Relaxed structures: HfZrTiN3

In HfZrTiN3, every Zr atom was replaced by Ru or Sn. Each began in the structure of HfZrTiN3, and the atoms and the lattice relaxed within its symmetry.

HfZrTiN3 (P3m1), relaxed in LDA (SIESTA):
{"group": "P3m1", "cell": {"a": 3.121, "c": 7.605}, "sites": [["Hf", "1c", "2/3", "1/3", 0.6582], ["N", "1a", 0, 0, 0.491], ["N", "1b", "1/3", "2/3", 0.8266], ["N", "1c", "2/3", "1/3", 0.1833], ["Ti", "1b", "1/3", "2/3", 0.3326], ["Zr", "1a", 0, 0, 0.0083]]}

HfSnTiN3 (P3m1), unstable to distortion according to a learned potential, relaxed in r2SCAN (VASP):
{"group": "P3m1", "cell": {"a": 3.148, "c": 9.408}, "sites": [["Hf", "1c", "2/3", "1/3", 0.6416], ["N", "1a", 0, 0, 0.5047], ["N", "1b", "1/3", "2/3", 0.7579], ["N", "1c", "2/3", "1/3", 0.2701], ["Sn", "1a", 0, 0, 0.9741], ["Ti", "1b", "1/3", "2/3", 0.3516]]}

HfSnTiN3 (P3m1), unstable to distortion according to a learned potential, relaxed in LDA (SIESTA):
{"group": "P3m1", "cell": {"a": 3.111, "c": 9.104}, "sites": [["Hf", "1c", "2/3", "1/3", 0.6436], ["N", "1a", 0, 0, 0.4975], ["N", "1b", "1/3", "2/3", 0.7601], ["N", "1c", "2/3", "1/3", 0.2591], ["Sn", "1a", 0, 0, 0.991], ["Ti", "1b", "1/3", "2/3", 0.3488]]}

HfRuTiN3 (P3m1), held on the lattice of HfZrTiN3, relaxed in PBE (VASP):
{"group": "P3m1", "cell": {"a": 3.168, "c": 7.711}, "sites": [["Hf", "1c", "2/3", "1/3", 0.6707], ["N", "1a", 0, 0, 0.4867], ["N", "1b", "1/3", "2/3", 0.8185], ["N", "1c", "2/3", "1/3", 0.1563], ["Ru", "1a", 0, 0, 0.0397], ["Ti", "1b", "1/3", "2/3", 0.3281]]}
